Relaxed structures: K4AlTaCl12

In K4AlTaCl12, every Al atom was replaced by Ga or In. Each began in the structure of K4AlTaCl12, and the atoms and the lattice relaxed within its symmetry.

K4AlTaCl12 (R-3m), unstable to distortion according to a learned potential, relaxed in PBEsol (VASP):
{"group": "R-3m", "cell": {"a": 6.936, "c": 34.914}, "sites": [["Al", "3a", 0, 0, 0], ["Cl", "18h", 0.0136, 0.5068, 0.1278], ["Cl", "18h", 0.0179, 0.5089, 0.6278], ["K", "6c", 0, 0, 0.1078], ["K", "6c", 0, 0, 0.3613], ["Ta", "3b", 0, 0, 0.5]]}
